Relaxed structures: Eu2OI2

In Eu2OI2, one O atom in 6 was replaced by P, S or Cl. All runs used one cell of 30 atoms, in which the atoms and the lattice relaxed.

P substituting for O in Eu2OI2 (Ibam), 1 in 6, spin-polarized, relaxed in PBEsol:
{"group": "I222", "cell": {"a": 7.56, "b": 12.269, "c": 19.465}, "sites": [["Eu", "8k", 0.1707, 0.0939, 0.2601], ["Eu", "8k", 0.1763, 0.09, 0.58], ["Eu", "8k", 0.1944, 0.0864, 0.8961], ["I", "8k", 0.1207, 0.3474, 0.5949], ["I", "8k", 0.1406, 0.3563, 0.2381], ["I", "8k", 0.1453, 0.3496, 0.9204], ["O", "2c", 0, 0, 0.5], ["O", "4i", 0, 0, 0.1807], ["O", "4i", 0, 0, 0.3399], ["P", "2a", 0, 0, 0]]}

S substituting for O in Eu2OI2 (Ibam), 1 in 6, spin-polarized, relaxed in PBEsol:
{"group": "I222", "cell": {"a": 7.455, "b": 12.355, "c": 19.43}, "sites": [["Eu", "8k", 0.174, 0.0925, 0.2589], ["Eu", "8k", 0.1764, 0.0903, 0.5805], ["Eu", "8k", 0.1955, 0.0899, 0.8961], ["I", "8k", 0.1296, 0.3495, 0.5914], ["I", "8k", 0.1398, 0.3538, 0.2403], ["I", "8k", 0.1458, 0.3495, 0.9198], ["O", "2c", 0, 0, 0.5], ["O", "4i", 0, 0, 0.1785], ["O", "4i", 0, 0, 0.3388], ["S", "2a", 0, 0, 0]]}

Cl substituting for O in Eu2OI2 (Ibam), 1 in 6, spin-polarized, relaxed in PBEsol:
{"group": "I222", "cell": {"a": 7.302, "b": 12.438, "c": 19.482}, "sites": [["Cl", "2a", 0, 0, 0], ["Eu", "8k", 0.1766, 0.0913, 0.5804], ["Eu", "8k", 0.1788, 0.0914, 0.2598], ["Eu", "8k", 0.1997, 0.0946, 0.891], ["I", "8k", 0.1385, 0.3506, 0.2404], ["I", "8k", 0.142, 0.3525, 0.5886], ["I", "8k", 0.1484, 0.3488, 0.92], ["O", "2c", 0, 0, 0.5], ["O", "4i", 0, 0, 0.1784], ["O", "4i", 0, 0, 0.3388]]}
